Relaxed structures from a DFT study of interstitial Cr in Te (P3121)

They can include metastable forms and reference structures, such as a clean host or a free molecule. Learned potentials proposed many of the starting structures, and made any amorphous part.

A periodic cell (CrTe117, atomic moments summing to 3.3 μB), relaxed in r2SCAN+rVV10:
118
Lattice="11.1806 11.6192 5.9455 -11.1806 11.6192 -5.9455 -6.7084 11.6192 11.8911" pbc="T T T"
Te -9.977 11.592 -3.961
Te -5.061 16.535 -1.961
Te -5.086 8.734 -1.944
Te -7.394 12.65 -1.851
Te -9.569 16.551 -1.947
Te -5.069 6.676 0.027
Te -0.595 6.737 -0.006
Te -2.839 10.603 0.002
Te -0.606 14.447 0.009
Te -9.578 14.489 0.022
Te -5.07 14.47 0.017
Te -11.771 18.347 0.005
Te -7.309 18.333 0.003
Te -2.825 18.369 -0.006
Te -0.569 22.21 -0.012
Te -7.336 10.563 0.064
Te -1.061 3.881 1.988
Te 3.435 3.887 1.964
Te 1.199 7.747 1.976
Te -3.288 7.758 1.985
Te -5.538 11.62 2.015
Te -1.039 11.622 1.975
Te 3.446 11.616 1.98
Te -12.25 15.51 1.994
Te -7.787 15.517 1.997
Te -3.287 15.522 1.976
Te 1.174 15.476 1.994
Te -14.452 19.371 1.988
Te -10.014 19.386 2
Te -5.523 19.398 1.97
Te -1.039 19.394 1.971
Te -3.275 23.297 1.951
Te 3.41 19.195 2.058
Te 6.116 12.671 3.944
Te -5.095 16.599 3.914
Te -7.319 20.438 3.949
Te -2.823 20.488 3.904
Te -5.063 24.311 3.933
Te -0.6 24.293 3.945
Te -2.837 4.935 3.968
Te -5.08 8.778 3.971
Te -0.59 8.785 3.951
Te 3.893 8.77 3.954
Te 1.658 12.635 3.964
Te -7.307 12.659 3.999
Te -2.822 12.656 3.955
Te -0.613 16.533 3.959
Te 3.847 16.515 3.976
Te -9.561 16.559 3.982
Te 1.644 20.352 3.978
Te -11.816 20.454 3.984
Te 1.668 10.539 5.937
Te -2.812 10.57 5.911
Te 6.141 10.603 5.921
Te -0.597 14.461 5.929
Te 8.35 14.465 5.94
Te -5.07 14.561 5.91
Te -7.319 18.377 5.938
Te -2.897 18.387 5.911
Te -5.07 22.232 5.926
Te -0.607 22.228 5.92
Te -2.845 26.101 5.947
Te 3.894 14.427 5.959
Te -9.552 14.473 5.956
Te 1.612 18.294 5.96
Te -11.789 18.354 5.951
Te -9.558 22.238 5.952
Te -7.286 26.09 5.951
Te -14.042 22.083 6.059
Cr -13.764 24.71 6.135
Te -3.332 15.817 7.8
Te -5.509 11.617 7.894
Te -0.979 11.575 7.859
Te 3.452 11.575 7.908
Te -7.762 15.521 7.915
Te 1.197 15.51 7.876
Te 5.663 15.502 7.927
Te 3.401 19.349 7.932
Te -10.019 19.387 7.932
Te -1.086 19.388 7.904
Te -5.553 19.451 7.924
Te -7.759 23.258 7.925
Te -3.288 23.259 7.912
Te 1.162 23.255 7.926
Te -5.506 27.117 7.932
Te -12.337 23.249 8.034
Te -9.893 27.183 8.02
Te -2.886 12.901 9.457
Te -5.088 16.726 9.814
Te -0.578 16.683 9.789
Te 1.676 12.648 9.879
Te -7.267 12.655 9.894
Te -9.54 16.536 9.902
Te 3.876 16.535 9.911
Te -2.84 20.449 9.909
Te 1.613 20.408 9.89
Te -7.341 20.456 9.921
Te -9.511 24.3 9.927
Te -5.062 24.287 9.906
Te -0.614 24.296 9.908
Te -7.309 28.146 9.919
Te -2.85 28.166 9.929
Te -5.053 32.008 9.93
Te -5.03 14.539 11.811
Te -0.363 14.613 11.773
Te 6.13 18.328 11.894
Te -2.807 18.363 11.874
Te 1.658 18.361 11.886
Te -5.053 22.217 11.888
Te -0.59 22.222 11.886
Te 3.86 22.177 11.89
Te -2.836 26.088 11.906
Te -5.072 29.91 11.912
Te -1.024 19.37 13.863
Te 3.45 19.38 13.871
Te 1.205 23.251 13.858
Te -1.055 27.112 13.884
Te 1.658 20.425 15.843

A periodic cell (CrTe117, charge +1, atomic moments summing to 4 μB), relaxed in r2SCAN+rVV10:
118
Lattice="11.1806 11.6192 5.9455 -11.1806 11.6192 -5.9455 -6.7084 11.6192 11.8911" pbc="T T T"
Te -10.019 11.644 -3.945
Te -5.081 16.533 -1.969
Te -5.07 8.721 -1.944
Te -7.266 12.608 -1.887
Te -9.656 16.578 -1.876
Te -5.066 6.665 0.03
Te -0.588 6.728 -0.008
Te -2.825 10.578 0.01
Te -9.551 14.467 0.037
Te -5.058 14.468 0.022
Te -0.6 14.461 0.004
Te -11.79 18.343 0
Te -7.304 18.354 0.005
Te -2.828 18.35 0.006
Te -0.602 22.235 -0.017
Te -7.302 10.519 0.08
Te -1.107 3.904 2.015
Te 3.348 4.072 2.028
Te -3.286 7.743 1.992
Te 1.183 7.755 1.985
Te -5.515 11.603 2.014
Te -1.036 11.618 1.98
Te 3.435 11.625 1.976
Te -12.243 15.502 1.995
Te -7.753 15.503 2
Te -3.269 15.516 1.989
Te 1.189 15.496 1.981
Te -14.47 19.367 1.98
Te -9.962 19.352 1.967
Te -5.506 19.376 1.978
Te -1.043 19.38 1.986
Te 3.421 19.354 1.987
Te -3.292 23.259 1.98
Te -2.828 12.662 3.95
Te -11.733 20.377 3.944
Te -2.886 4.935 3.988
Te -5.079 8.78 3.97
Te -0.603 8.799 3.958
Te 3.878 8.796 3.96
Te -7.31 12.656 3.974
Te 1.645 12.664 3.954
Te 6.114 12.666 3.962
Te -9.541 16.53 3.977
Te -5.068 16.541 3.964
Te -0.591 16.535 3.961
Te 3.873 16.523 3.965
Te -7.305 20.409 3.954
Te -2.834 20.425 3.953
Te 1.649 20.395 3.979
Te -5.075 24.29 3.958
Te -0.622 24.318 3.994
Te -7.319 10.586 5.943
Te -2.828 10.582 5.913
Te 1.651 10.59 5.932
Te 6.114 10.601 5.944
Te -5.074 14.47 5.933
Te -0.598 14.463 5.934
Te 3.87 14.459 5.945
Te 8.335 14.472 5.949
Te -11.771 18.33 5.944
Te -7.309 18.346 5.938
Te 1.631 18.323 5.944
Te -2.829 18.352 5.921
Te -14.009 22.138 5.886
Te -9.532 22.208 5.945
Te -5.069 22.226 5.94
Te -9.544 14.458 5.951
Te -0.598 22.233 5.952
Te -7.314 26.079 5.951
Te -2.851 26.092 5.96
Cr -14.223 24.739 6.916
Te -5.527 11.62 7.907
Te -0.995 11.584 7.85
Te 3.436 11.621 7.924
Te -7.759 15.511 7.919
Te -3.272 15.51 7.886
Te 1.176 15.506 7.916
Te 5.64 15.494 7.935
Te -9.996 19.363 7.934
Te -5.517 19.394 7.915
Te -1.045 19.382 7.907
Te 3.415 19.353 7.941
Te -7.747 23.243 7.925
Te -3.288 23.262 7.924
Te 1.188 23.251 7.936
Te -5.536 27.114 7.93
Te -12.175 23.193 8.006
Te -9.997 27.121 7.951
Te -2.822 12.595 9.82
Te -5.039 16.657 9.803
Te 1.64 12.639 9.892
Te -7.297 12.678 9.896
Te -9.54 16.534 9.906
Te 3.858 16.529 9.919
Te -0.618 16.576 9.865
Te -7.31 20.419 9.909
Te 1.624 20.406 9.912
Te -2.819 20.465 9.884
Te -9.521 24.268 9.925
Te -5.074 24.289 9.912
Te -0.602 24.292 9.914
Te -7.327 28.143 9.911
Te -2.847 28.152 9.918
Te -5.086 32.013 9.907
Te -0.587 14.501 11.87
Te -5.169 14.637 11.854
Te 1.63 18.34 11.89
Te 6.097 18.335 11.898
Te -2.815 18.407 11.853
Te -5.061 22.217 11.886
Te -0.59 22.222 11.89
Te -2.831 26.086 11.895
Te -5.078 29.948 11.896
Te -1.039 19.392 13.867
Te 3.417 19.366 13.873
Te 1.19 23.248 13.876
Te -1.045 27.119 13.873
Te 1.646 20.417 15.863

A periodic cell (CrTe54, charge +2, atomic moments summing to 3.3 μB), relaxed in r2SCAN+rVV10:
55
Lattice="-13.4167 0 0 -6.7084 -11.6192 0 -6.7084 3.8731 11.8911" pbc="T T T"
Te -14.025 -8.834 0.024
Te -9.506 -8.823 0.001
Te -7.256 -4.954 0.028
Te -9.61 -1.186 0.021
Te -5.063 -1.074 0.004
Cr -12.064 -2.414 1.224
Te -12.232 -7.769 1.987
Te -7.737 -7.759 2
Te -16.639 -7.692 2.011
Te -5.48 -3.858 2.002
Te -14.454 -3.849 2.019
Te -7.844 -0.031 2.016
Te -3.31 0.018 1.993
Te -12.312 0.226 2.014
Te -9.833 -3.899 2.141
Te -18.419 -6.656 3.948
Te -5.088 1.023 3.924
Te -9.491 -6.77 3.969
Te -13.952 -6.737 3.972
Te -7.231 -2.849 3.979
Te -16.199 -2.726 3.989
Te -9.539 1.025 3.98
Te -11.62 -2.873 4.114
Te -14.089 1.101 4.051
Te -14.031 -8.838 5.947
Te -16.212 -4.884 5.939
Te -18.455 -1.113 5.911
Te -22.949 -8.881 5.976
Te -18.466 -8.767 5.962
Te -20.701 -4.981 5.987
Te -13.956 -1.064 5.974
Te -9.512 -1.077 6.011
Te -11.753 -5.043 6.061
Te -16.68 -7.703 7.929
Te -12.209 -7.745 7.923
Te -18.919 -3.885 7.944
Te -14.412 -3.842 7.925
Te -16.593 -0.046 7.873
Te -12.15 0.045 7.948
Te -21.184 -7.775 7.967
Te -9.907 -3.908 7.989
Te -7.703 0.015 7.953
Te -13.951 -6.574 9.817
Te -18.383 1.02 9.77
Te -22.977 -6.742 9.891
Te -18.445 -6.703 9.89
Te -20.679 -2.852 9.899
Te -16.152 -2.833 9.892
Te -11.664 -2.764 9.899
Te -13.947 1.009 9.894
Te -9.48 1.087 9.887
Te -9.527 -1.031 11.848
Te -7.392 2.943 11.83
Te -25.125 -4.842 11.885
Te -18.433 -1.009 11.862

A periodic cell (CrTe54, charge +2, atomic moments summing to 3.3 μB), relaxed in r2SCAN+rVV10:
55
Lattice="-13.4167 0 0 -6.7084 -11.6192 0 -6.7084 3.8731 11.8911" pbc="T T T"
Te -9.52 -8.905 0.028
Te -18.452 -8.774 0.011
Te -7.269 -4.997 0.034
Te -13.939 -1.071 0.03
Te -9.51 -1.091 0.047
Te -11.73 -5.043 0.107
Te -3.158 -0.073 1.922
Te -12.185 -7.76 1.972
Te -7.771 -7.793 2.02
Te -16.66 -7.713 1.97
Te -14.39 -3.85 1.973
Te -9.892 -3.92 2.044
Te -5.472 -3.918 1.984
Te -12.134 0.029 2
Te -7.689 -0.008 1.979
Te -13.926 -6.556 3.844
Te -4.982 0.959 3.832
Te -18.426 -6.727 3.935
Te -9.562 -6.747 3.936
Te -7.229 -2.882 3.942
Te -16.144 -2.847 3.936
Te -13.932 0.982 3.946
Te -9.444 1.084 3.927
Te -11.638 -2.771 3.96
Te -23.009 -8.96 5.949
Te -18.461 -8.839 5.946
Te -14.083 -8.644 5.878
Te -16.206 -4.965 5.938
Te -11.683 -4.844 5.944
Te -18.442 -1.102 5.903
Te -9.459 -1.016 5.901
Te -20.711 -4.984 5.964
Te -13.954 -1.105 5.974
Cr -5.327 1.467 7.022
Te -16.704 -7.75 7.933
Te -18.91 -3.925 7.932
Te -14.444 -3.903 7.944
Te -12.174 0 7.941
Te -21.258 -7.8 7.961
Te -12.287 -7.535 7.962
Te -9.901 -3.821 7.952
Te -7.667 0.022 7.956
Te -16.59 -0.056 8.067
Te -18.486 -6.756 9.867
Te -22.942 -6.725 9.926
Te -20.626 -2.877 9.914
Te -16.195 -2.914 9.914
Te -11.687 -2.792 9.887
Te -13.929 0.994 9.916
Te -9.453 1.147 9.917
Te -14.071 -6.658 9.987
Te -18.356 0.975 10.047
Te -11.713 2.721 11.842
Te -20.709 -4.973 11.89
Te -22.893 -1.009 11.867

A periodic cell (CrTe54, atomic moments summing to 3.4 μB), relaxed in r2SCAN+rVV10:
55
Lattice="-13.4167 0 0 -6.7084 -11.6192 0 -6.7084 3.8731 11.8911" pbc="T T T"
Te -18.51 -8.869 0.028
Te -14.006 -8.806 0.03
Te -7.333 -4.937 0.011
Te -9.55 -0.994 0.041
Cr -12.217 -2.304 1.214
Te -16.703 -7.694 1.994
Te -12.205 -7.705 1.994
Te -7.766 -7.733 1.986
Te -5.524 -3.853 1.987
Te -14.624 -3.841 1.962
Te -3.252 0.002 1.979
Te -9.931 -3.765 2.089
Te -7.644 0.07 2.057
Te -12.051 0.22 2.179
Te -18.481 -6.685 3.938
Te -5.02 1.058 3.928
Te -13.944 -6.695 3.96
Te -9.515 -6.722 3.952
Te -16.318 -2.77 3.962
Te -7.259 -2.805 3.971
Te -14.051 1.064 3.954
Te -9.32 1.157 4.023
Te -11.729 -2.718 4.068
Te -16.276 -4.88 5.94
Te -14.039 -1.035 5.938
Te -22.968 -8.833 5.954
Te -18.502 -8.786 5.952
Te -13.982 -8.816 5.95
Te -20.734 -4.927 5.968
Te -11.765 -4.933 6.012
Te -9.49 -1.001 5.985
Te -5.087 -1.04 5.95
Te -21.16 -7.719 7.948
Te -16.702 -7.723 7.932
Te -12.156 -7.716 7.944
Te -18.916 -3.842 7.947
Te -14.438 -3.842 7.914
Te -16.594 0.018 7.888
Te -9.962 -3.844 7.955
Te -12.17 0.026 7.954
Te -7.723 0.034 7.98
Te -9.718 0.924 9.826
Te -18.442 1.105 9.783
Te -22.908 -6.676 9.893
Te -18.456 -6.713 9.887
Te -13.928 -6.725 9.891
Te -11.791 -2.885 9.9
Te -20.677 -2.834 9.903
Te -16.188 -2.834 9.866
Te -14 1.027 9.882
Te -7.546 2.673 11.696
Te -9.715 -1.18 11.812
Te -16.256 -4.944 11.887
Te -18.465 -0.934 11.856
Te -11.818 2.794 11.883

A periodic cell (CrTe117, atomic moments summing to 3.3 μB), relaxed in r2SCAN+rVV10:
118
Lattice="11.1806 11.6192 5.9455 -11.1806 11.6192 -5.9455 -6.7084 11.6192 11.8911" pbc="T T T"
Te -10.006 11.631 -3.955
Te -5.099 8.781 -1.985
Te -7.329 12.649 -1.967
Te -9.514 16.529 -1.998
Te -5.084 16.54 -1.986
Te -5.136 6.673 -0.04
Te -0.599 6.726 0
Te -7.322 10.574 0.01
Te -2.85 10.588 -0.012
Te -9.533 14.474 0.006
Te -5.081 14.47 0
Te -0.61 14.469 -0.009
Te -7.3 18.349 0.004
Te -2.847 18.343 0.007
Te -11.786 18.413 -0.036
Te -0.605 22.213 0.002
Te -3.379 7.705 1.95
Te 1.209 7.765 1.941
Te -1.049 3.885 1.997
Te 3.427 3.858 1.965
Te -5.524 11.606 1.985
Te -1.04 11.617 1.952
Te 3.433 11.639 1.985
Te -12.21 15.52 2.009
Te -7.753 15.495 1.998
Te -3.282 15.507 1.977
Te 1.167 15.494 1.979
Te 3.399 19.349 1.988
Te -14.6 19.368 1.954
Te -9.969 19.431 2.046
Te -5.502 19.365 1.981
Te -1.052 19.365 1.987
Te -3.262 23.238 1.982
Te -5.291 8.623 3.866
Te -0.635 8.836 3.871
Te -2.804 12.665 3.934
Te -2.855 4.913 3.968
Te 3.866 8.795 3.965
Te -7.311 12.638 3.963
Te 1.632 12.698 3.952
Te 6.113 12.676 3.962
Te -9.536 16.519 3.996
Te -5.075 16.526 3.965
Te -0.65 16.484 3.954
Te 3.838 16.531 3.966
Te -7.267 20.408 3.986
Te -2.838 20.402 3.964
Te 1.607 20.398 3.961
Te -5.038 24.285 3.973
Te -0.612 24.292 3.974
Te -11.741 20.5 4.052
Te -9.337 24.375 4.056
Te -3.098 10.483 5.717
Te -5.071 14.443 5.942
Te -0.623 14.414 5.944
Te 3.868 14.459 5.946
Te -2.85 18.32 5.941
Te 1.569 18.306 5.914
Te 6.117 10.599 5.952
Te 1.645 10.674 5.992
Te -9.537 14.449 5.974
Te 8.341 14.47 5.958
Te -11.777 18.322 6.005
Te -7.289 18.33 5.966
Te -14.025 22.199 5.98
Te -5.046 22.221 5.974
Te -0.604 22.215 5.954
Te -9.448 22.269 6.001
Te -7.286 26.026 5.979
Te -2.824 26.104 5.977
Cr -1.071 9.351 7.095
Te -5.503 11.588 7.901
Te -7.737 15.493 7.941
Te -3.291 15.474 7.928
Te 1.189 15.497 7.925
Te 5.669 15.478 7.922
Te -1.036 19.346 7.904
Te 3.402 19.312 7.915
Te -9.99 19.372 7.946
Te -5.496 19.374 7.937
Te -12.235 23.245 7.95
Te 1.19 23.243 7.927
Te -3.251 23.257 7.945
Te -10.005 27.108 7.933
Te 3.528 11.65 7.978
Te -7.679 23.282 7.987
Te -5.502 27.145 7.965
Te -0.885 11.82 8.142
Te -2.901 12.647 9.946
Te -7.295 12.652 9.893
Te -9.54 16.536 9.915
Te -5.073 16.538 9.904
Te -0.604 16.527 9.898
Te 3.852 16.477 9.91
Te -7.287 20.417 9.91
Te -2.813 20.403 9.897
Te 1.613 20.388 9.896
Te -9.54 24.298 9.924
Te -5.033 24.32 9.921
Te -0.585 24.299 9.911
Te -7.324 28.167 9.909
Te -2.795 28.196 9.932
Te -5.129 32.057 9.93
Te 5.95 18.202 11.818
Te -5.109 14.467 11.894
Te -0.608 14.455 11.889
Te -2.819 18.336 11.883
Te 1.598 18.324 11.89
Te -5.043 22.223 11.889
Te -0.592 22.218 11.888
Te 3.844 22.181 11.89
Te -2.812 26.112 11.901
Te -5.098 29.962 11.895
Te -1.052 19.376 13.877
Te 3.381 19.358 13.873
Te 1.197 23.247 13.872
Te -1.035 27.114 13.901
Te 1.616 20.419 15.859

A periodic cell (CrTe117, charge +1, atomic moments summing to 4 μB), relaxed in r2SCAN+rVV10:
118
Lattice="11.1806 11.6192 5.9455 -11.1806 11.6192 -5.9455 -6.7084 11.6192 11.8911" pbc="T T T"
Te -10.036 11.654 -3.943
Te -5.073 8.787 -1.964
Te -9.54 16.534 -1.992
Te -5.059 16.53 -1.983
Te -7.335 12.688 -1.932
Te -5.062 6.702 0.006
Te -0.592 6.71 -0.002
Te -7.317 10.583 0.019
Te -2.828 10.581 0.012
Te -9.541 14.462 0.008
Te -5.056 14.459 0.008
Te -0.574 14.477 0.012
Te -11.751 18.314 -0.028
Te -7.294 18.321 -0.013
Te -2.816 18.332 -0.007
Te -0.592 22.217 -0.002
Te -9.903 19.302 1.909
Te -1.043 3.871 1.979
Te 3.434 3.873 1.982
Te -3.274 7.735 1.974
Te 1.205 7.742 1.971
Te -5.52 11.615 1.985
Te -1.043 11.618 1.974
Te 3.437 11.616 1.983
Te -12.21 15.479 1.984
Te -7.738 15.48 1.98
Te -3.262 15.498 1.98
Te 1.212 15.508 1.983
Te -5.485 19.34 1.964
Te -14.469 19.354 1.955
Te -1.042 19.38 1.971
Te 3.423 19.351 1.998
Te -3.281 23.232 1.98
Te -5.086 8.781 3.939
Te -0.598 8.78 3.944
Te 3.885 8.781 3.947
Te -2.861 12.659 3.924
Te 1.644 12.676 3.949
Te -0.589 16.573 3.939
Te -11.751 20.21 3.921
Te -7.273 20.369 3.94
Te -2.835 20.413 3.95
Te -2.835 4.915 3.958
Te -7.314 12.654 3.961
Te 6.12 12.652 3.96
Te -9.522 16.507 3.963
Te -5.064 16.534 3.951
Te 3.868 16.547 3.97
Te 1.628 20.417 3.955
Te -5.069 24.276 3.958
Te -0.637 24.299 3.979
Cr -11.724 22.926 4.651
Te -2.915 10.541 5.848
Te 1.645 10.579 5.912
Te 6.127 10.568 5.94
Te 8.357 14.449 5.948
Te -5.078 14.462 5.939
Te -0.599 14.495 5.914
Te 3.887 14.459 5.947
Te -7.287 18.319 5.949
Te -2.833 18.332 5.934
Te 1.632 18.333 5.936
Te -9.531 14.441 5.952
Te -11.757 18.225 6.025
Te -14.029 22.22 6.017
Te -9.372 22.154 6.007
Te -5.059 22.209 5.952
Te -0.605 22.207 5.954
Te -7.252 26.123 5.978
Te -2.828 26.085 5.952
Te -1.101 11.658 7.792
Te 3.493 11.547 7.852
Te -5.548 11.592 7.904
Te -7.748 15.492 7.926
Te -3.295 15.52 7.907
Te 1.191 15.492 7.908
Te 5.671 15.486 7.92
Te -5.509 19.366 7.929
Te -1.05 19.356 7.92
Te 3.419 19.356 7.92
Te -3.264 23.235 7.921
Te 1.189 23.234 7.926
Te -9.96 27.12 7.942
Te -9.98 19.351 7.956
Te -12.246 23.257 8.009
Te -7.663 23.316 8.033
Te -5.475 27.138 7.95
Te -2.869 12.737 9.831
Te -7.306 12.665 9.893
Te 1.781 12.659 9.882
Te -9.534 16.528 9.909
Te -0.589 16.544 9.891
Te 3.88 16.538 9.899
Te -5.08 16.555 9.903
Te -7.294 20.417 9.911
Te -2.826 20.404 9.905
Te 1.632 20.403 9.901
Te -9.529 24.302 9.944
Te -5.045 24.288 9.917
Te -0.595 24.273 9.911
Te -2.817 28.141 9.915
Te -7.287 28.173 9.92
Te -5.058 32.019 9.896
Te -5.067 14.483 11.892
Te -0.563 14.488 11.901
Te -2.819 18.329 11.89
Te 1.65 18.33 11.89
Te 6.103 18.327 11.881
Te -5.056 22.199 11.899
Te -0.591 22.196 11.894
Te 3.852 22.181 11.88
Te -2.825 26.069 11.9
Te -5.061 29.955 11.892
Te -1.029 19.356 13.865
Te 3.442 19.359 13.865
Te 1.196 23.226 13.871
Te -1.039 27.104 13.893
Te 1.656 20.4 15.842

A periodic cell (CrTe54, charge +3, net moment 3 μB), relaxed in HSE06:
55
Lattice="-13.4167 0 0 -6.7084 -11.6192 0 -6.7084 3.8731 11.8911" pbc="T T T"
Te -9.548 -8.765 0.046
Te -5.181 -8.657 0.023
Te -7.282 -4.957 0.011
Te -11.765 -4.889 0.018
Te -9.629 -1.235 0.034
Te -5.059 -1.055 0.016
Te -0.639 -1.047 0.007
Cr -16.096 -9.667 0.42
Te -16.838 -7.548 2.012
Te -10.037 -3.87 2.013
Te -5.527 -3.9 1.974
Te -14.501 -3.848 1.978
Te -12.341 -0.018 2.004
Te -7.85 -0.039 1.99
Te -3.329 -0.002 1.99
Te -7.852 -7.729 2.054
Te -12.162 -7.634 2.084
Te -14.023 -6.705 3.934
Te -7.224 -2.906 3.938
Te -9.537 -6.718 4.021
Te -11.757 -2.859 3.975
Te -16.213 -2.85 3.955
Te -9.547 0.914 3.997
Te -14.017 1.006 3.973
Te -5.007 1.044 3.97
Te -18.618 -6.662 4.117
Te -14.068 -8.8 5.905
Te -18.456 -1.01 5.948
Te -22.885 -8.77 6.024
Te -18.574 -8.788 6.013
Te -20.621 -4.945 5.955
Te -16.235 -4.902 5.968
Te -11.826 -4.931 5.965
Te -14.035 -1.066 5.963
Te -9.556 -1.114 5.961
Te -21.045 -7.784 7.95
Te -16.727 -7.783 7.917
Te -12.368 -7.771 7.884
Te -14.507 -3.868 7.943
Te -10.073 -3.924 7.926
Te -18.854 -3.824 7.91
Te -16.72 0.006 7.939
Te -12.268 -0.029 7.932
Te -7.788 -0.001 7.904
Te -11.735 -2.787 9.833
Te -20.612 -2.713 9.786
Te -23.021 -6.97 9.852
Te -18.387 -6.76 9.892
Te -14.001 -6.734 9.893
Te -16.216 -2.853 9.911
Te -18.442 1.021 9.91
Te -13.951 0.965 9.915
Te -9.5 1.036 9.87
Te -20.342 -4.742 11.783
Te -9.507 -0.992 11.858

A periodic cell (CrTe54, charge +2, net moment 4 μB), relaxed in HSE06:
55
Lattice="-13.4167 0 0 -6.7084 -11.6192 0 -6.7084 3.8731 11.8911" pbc="T T T"
Te -9.557 -8.772 0.04
Te -5.177 -8.651 0.022
Te -7.278 -4.96 0.017
Te -11.758 -4.871 0.017
Te -9.629 -1.237 0.039
Te -0.628 -1.056 0.007
Te -5.05 -1.048 0.032
Cr -16.096 -9.674 0.432
Te -7.865 -7.741 2.046
Te -16.839 -7.545 2.016
Te -10.037 -3.868 2.02
Te -5.516 -3.912 1.975
Te -14.488 -3.84 1.988
Te -12.348 -0.016 2.003
Te -7.852 -0.035 1.996
Te -3.313 0.01 2.002
Te -12.167 -7.624 2.083
Te -14.034 -6.711 3.937
Te -7.218 -2.924 3.934
Te -16.219 -2.848 3.942
Te -9.538 -6.731 4.021
Te -11.77 -2.855 3.963
Te -9.554 0.916 3.991
Te -14.032 1 3.967
Te -5.015 1.04 3.959
Te -18.62 -6.683 4.117
Te -14.06 -8.803 5.91
Te -22.885 -8.781 6.019
Te -18.565 -8.792 6.021
Te -20.61 -4.94 5.958
Te -16.232 -4.893 5.966
Te -11.82 -4.923 5.953
Te -14.035 -1.066 5.959
Te -9.538 -1.097 5.968
Te -18.446 -1.003 5.952
Te -21.057 -7.786 7.947
Te -16.718 -7.786 7.923
Te -12.37 -7.768 7.89
Te -14.514 -3.861 7.946
Te -10.072 -3.921 7.916
Te -18.848 -3.822 7.912
Te -16.715 0.011 7.943
Te -12.274 -0.032 7.929
Te -7.775 0.013 7.913
Te -11.732 -2.789 9.827
Te -20.61 -2.707 9.78
Te -23.029 -6.977 9.854
Te -18.387 -6.773 9.895
Te -14.021 -6.745 9.892
Te -16.237 -2.852 9.902
Te -18.454 1.023 9.891
Te -13.963 0.951 9.915
Te -9.502 1.036 9.867
Te -20.343 -4.733 11.783
Te -22.905 -0.979 11.866

A periodic cell (CrTe54, charge +1, net moment 5 μB), relaxed in HSE06:
55
Lattice="-13.4167 0 0 -6.7084 -11.6192 0 -6.7084 3.8731 11.8911" pbc="T T T"
Te -9.557 -8.781 0.007
Te -11.777 -4.929 0.015
Te -5.033 -1.039 0.007
Cr -16.451 -10.137 0.945
Te -12.275 -7.727 2.011
Te -7.85 -7.734 1.999
Te -16.793 -7.541 2.013
Te -10.035 -3.901 1.993
Te -5.56 -3.882 1.991
Te -14.482 -3.818 1.984
Te -12.292 0.02 2.003
Te -3.31 0.012 1.986
Te -7.728 -0.064 2.074
Te -16.209 -2.825 3.937
Te -9.563 -6.75 3.954
Te -18.535 -6.685 4.014
Te -13.999 -6.715 3.952
Te -11.725 -2.868 3.955
Te -7.276 -2.927 3.966
Te -9.451 0.977 4.042
Te -5.02 1.001 3.957
Te -13.994 1.058 3.955
Te -22.951 -8.83 5.934
Te -11.777 -4.903 5.95
Te -13.994 -1.008 5.939
Te -18.457 -8.775 5.956
Te -13.992 -8.762 5.96
Te -20.714 -4.965 5.972
Te -16.237 -4.871 5.952
Te -18.471 -1.056 5.958
Te -9.507 -1.068 6.006
Te -21.155 -7.804 7.866
Te -16.706 -7.715 7.925
Te -12.252 -7.725 7.928
Te -18.976 -3.874 7.931
Te -10.013 -3.875 7.913
Te -14.511 -3.836 7.923
Te -16.734 -0.017 7.932
Te -12.233 0.016 7.907
Te -7.752 0.014 7.946
Te -22.901 -6.839 9.812
Te -11.716 -2.739 9.801
Te -18.439 -6.749 9.877
Te -13.973 -6.698 9.877
Te -16.235 -2.855 9.885
Te -20.694 -2.834 9.863
Te -18.45 0.983 9.889
Te -13.944 1.004 9.873
Te -9.471 1.082 9.876
Te -11.861 -4.737 11.85
Te -20.675 -4.882 11.876
Te -13.993 -1.038 11.887
Te -9.504 -0.941 11.875
Te -16.235 2.737 11.851
Te -7.292 2.877 11.879

A periodic cell (CrTe54, net moment 4 μB), relaxed in HSE06:
55
Lattice="-13.4167 0 0 -6.7084 -11.6192 0 -6.7084 3.8731 11.8911" pbc="T T T"
Te -9.522 -8.791 0.019
Te -16.233 -4.867 0.024
Te -7.309 -4.875 0.036
Te -13.963 -1.042 0.03
Te -5.064 -1.008 0.044
Cr -15.944 -10.286 0.094
Te -11.775 -4.957 0.054
Te -9.569 -1.275 0.2
Te -7.79 -7.782 1.994
Te -16.742 -7.691 2.026
Te -14.49 -3.869 2.012
Te -5.585 -3.861 2.013
Te -12.197 -0.036 2.007
Te -3.295 0.007 2.01
Te -12.202 -7.715 2.083
Te -10.055 -4.11 2.095
Te -7.902 -0.023 2.114
Te -13.963 1.018 3.933
Te -9.516 -6.805 3.969
Te -18.477 -6.722 3.979
Te -13.958 -6.734 4.003
Te -16.201 -2.858 3.969
Te -11.758 -2.916 3.955
Te -7.282 -2.938 4.006
Te -4.989 1.027 3.978
Te -9.631 1.059 4.008
Te -22.906 -8.874 5.966
Te -18.5 -8.808 5.976
Te -14.07 -8.836 5.95
Te -20.697 -4.979 5.996
Te -16.235 -4.909 5.975
Te -11.763 -4.881 6.002
Te -18.465 -1.021 5.977
Te -13.983 -0.992 5.966
Te -9.658 -1.001 6.01
Te -10.085 -3.533 7.849
Te -21.179 -7.787 7.904
Te -16.732 -7.777 7.937
Te -12.277 -7.82 7.91
Te -14.514 -3.856 7.949
Te -18.966 -3.841 7.923
Te -7.843 0.036 7.949
Te -16.74 -0.007 7.972
Te -12.329 0.122 7.97
Te -23.091 -6.501 9.396
Te -20.682 -2.707 9.804
Te -11.778 -2.645 9.825
Te -18.425 -6.751 9.895
Te -13.931 -6.772 9.897
Te -16.227 -2.86 9.908
Te -18.449 0.997 9.932
Te -14.069 1.106 9.949
Te -9.529 1.056 9.929
Te -20.504 -4.74 11.809
Te -25.117 -4.798 11.879
